Relaxed structures: PuB2C

Biaxial strain was applied to PuB2C in the (10-10) plane. Positive strain is tensile. Indices refer to the conventional cell of the ordered crystal (R-3m). The atoms and the rest of the lattice relaxed, so that the only stress is the imposed one.

PuB2C (R-3m), +1.5% biaxial strain in the (10-10) plane, spin-polarized, relaxed in PBEsol:
{"group": "C2/m", "cell": {"a": 8.099, "b": 6.625, "c": 5.192, "beta": 106.25}, "sites": [["B", "4h", 0, 0.2262, 0.5], ["B", "8j", 0.1368, 0.3641, 0.7718], ["C", "2c", 0, 0, 0.5], ["C", "4e", 0.25, 0.25, 0], ["Pu", "2a", 0, 0, 0], ["Pu", "4i", 0.188, 0.5, 0.3103]]}

PuB2C (R-3m), +3% biaxial strain in the (10-10) plane, spin-polarized, relaxed in PBEsol:
{"group": "C2/m", "cell": {"a": 8.18, "b": 6.723, "c": 5.216, "beta": 107.34}, "sites": [["B", "4h", 0, 0.2248, 0.5], ["B", "8j", 0.1375, 0.3644, 0.7713], ["C", "2c", 0, 0, 0.5], ["C", "4e", 0.25, 0.25, 0], ["Pu", "2a", 0, 0, 0], ["Pu", "4i", 0.1879, 0.5, 0.3087]]}

PuB2C (R-3m), +4.5% biaxial strain in the (10-10) plane, spin-polarized, relaxed in PBEsol:
{"group": "C2/m", "cell": {"a": 8.259, "b": 6.821, "c": 5.24, "beta": 108.43}, "sites": [["B", "4h", 0, 0.2234, 0.5], ["B", "8j", 0.1382, 0.3648, 0.7707], ["C", "2c", 0, 0, 0.5], ["C", "4e", 0.25, 0.25, 0], ["Pu", "2a", 0, 0, 0], ["Pu", "4i", 0.1879, 0.5, 0.3072]]}

PuB2C (R-3m), +4.5% biaxial strain in the (10-10) plane, other dimensions held, spin-polarized, relaxed in PBEsol:
{"group": "C2/m", "cell": {"a": 8.3, "b": 6.821, "c": 5.28, "beta": 107.45}, "sites": [["B", "4h", 0, 0.2234, 0.5], ["B", "8j", 0.1378, 0.3635, 0.7726], ["C", "2c", 0, 0, 0.5], ["C", "4e", 0.25, 0.25, 0], ["Pu", "2a", 0, 0, 0], ["Pu", "4i", 0.1885, 0.5, 0.3083]]}
